Relaxed structures: Fe2Ir5Ni2

The outermost plane of Fe on both faces of a (001) film of Fe2Ir5Ni2 was replaced by Mn, Cu or Ru. The film has 18 atoms in its cell. They relaxed, at the in-plane lattice that an earlier step gave it.

A (001) film of Fe2Ir5Ni2, about 11 Å thick (on the ordered crystal's own axes), spin-polarized, not the ground state, relaxed in PBEsol:
18
Lattice="5.8287 -0.0003 0 -1.2075 3.5525 0 0 0 22.3104" pbc="T T F"
Ir 1.118 2.361 6.548
Fe 0.01 0.003 6.57
Ni 3.428 1.165 6.643
Ir 5.191 1.764 8.326
Ir 1.714 0.583 8.389
Ir 2.865 2.955 8.369
Ni 3.428 1.165 10.24
Fe 1.118 2.361 10.249
Ir 0 0 10.268
Ir 5.172 1.758 12.043
Ni 1.744 0.593 12.07
Fe 2.847 2.949 12.061
Ir 3.458 1.175 13.922
Ir 1.099 2.355 13.942
Ir 4.603 3.546 13.985
Ni 1.744 0.593 15.668
Fe 5.162 1.755 15.74
Ir 2.846 2.949 15.763

A (001) film of Fe2Ir5Ni2, about 11 Å thick (on the ordered crystal's own axes), with Mn for the outermost Fe, spin-polarized, relaxed in PBEsol:
18
Lattice="5.8287 -0.0003 0 -1.2075 3.5525 0 0 0 22.2161" pbc="T T F"
Mn 4.613 3.55 6.438
Ir 1.143 2.37 6.497
Ni 3.425 1.164 6.6
Ir 1.719 0.584 8.346
Ir 5.193 1.765 8.287
Ir 2.865 2.955 8.336
Ir 0.002 0.001 10.213
Ni 3.431 1.166 10.192
Fe 1.119 2.362 10.19
Ni 1.741 0.592 12.024
Ir 5.17 1.757 12.003
Fe 2.846 2.949 12.026
Ir 3.453 1.174 13.87
Ir 1.1 2.355 13.88
Ir 4.6 3.545 13.929
Ni 1.747 0.594 15.616
Ir 2.822 2.941 15.719
Mn 5.18 1.761 15.778

A (001) film of Fe2Ir5Ni2, about 11 Å thick (on the ordered crystal's own axes), with Cu for the outermost Fe, spin-polarized, relaxed in PBEsol:
18
Lattice="5.8287 -0.0003 0 -1.2075 3.5525 0 0 0 22.2161" pbc="T T F"
Ir 1.141 2.369 6.512
Cu 4.586 3.54 6.452
Ni 3.429 1.166 6.614
Ir 1.722 0.585 8.347
Ir 5.202 1.768 8.314
Ir 2.863 2.954 8.33
Ir 0.017 0.006 10.206
Ni 3.424 1.164 10.184
Fe 1.128 2.365 10.184
Ni 1.748 0.594 12.033
Ir 5.155 1.752 12.01
Fe 2.836 2.946 12.032
Ir 3.45 1.173 13.869
Ir 1.102 2.356 13.886
Ir 4.591 3.542 13.902
Ni 1.743 0.592 15.602
Ir 2.823 2.941 15.704
Cu 5.208 1.77 15.764

A (001) film of Fe2Ir5Ni2, about 11 Å thick (on the ordered crystal's own axes), with Ru for the outermost Fe, spin-polarized, relaxed in PBEsol:
18
Lattice="5.8287 -0.0003 0 -1.2075 3.5525 0 0 0 22.2161" pbc="T T F"
Ir 1.137 2.368 6.498
Ru 4.599 3.545 6.491
Ni 3.445 1.171 6.581
Ir 1.725 0.586 8.331
Ir 5.201 1.768 8.267
Ir 2.863 2.954 8.343
Ir 0.007 0.002 10.22
Ni 3.43 1.166 10.187
Fe 1.107 2.358 10.203
Ni 1.742 0.592 12.03
Ir 5.165 1.756 11.996
Fe 2.858 2.953 12.013
Ir 3.447 1.172 13.885
Ir 1.102 2.356 13.873
Ir 4.593 3.542 13.949
Ni 1.727 0.587 15.635
Ru 5.194 1.765 15.725
Ir 2.828 2.943 15.718
